Relaxed structures: MgZn4O5

In MgZn4O5, every Mg atom was replaced by Cu, Cd or Sn. Each began in the structure of MgZn4O5, and the atoms and the lattice relaxed within its symmetry.

CdZn4O5 (R3m), held on the lattice of MgZn4O5, relaxed in PBE (VASP):
{"group": "R3m", "cell": {"a": 3.272, "c": 39.961}, "sites": [["Cd", "3a", 0, 0, 0.9983], ["O", "3a", 0, 0, 0.1499], ["O", "3a", 0, 0, 0.3566], ["O", "3a", 0, 0, 0.5469], ["O", "3a", 0, 0, 0.7529], ["O", "3a", 0, 0, 0.9439], ["Zn", "3a", 0, 0, 0.1988], ["Zn", "3a", 0, 0, 0.4049], ["Zn", "3a", 0, 0, 0.5959], ["Zn", "3a", 0, 0, 0.8018]]}
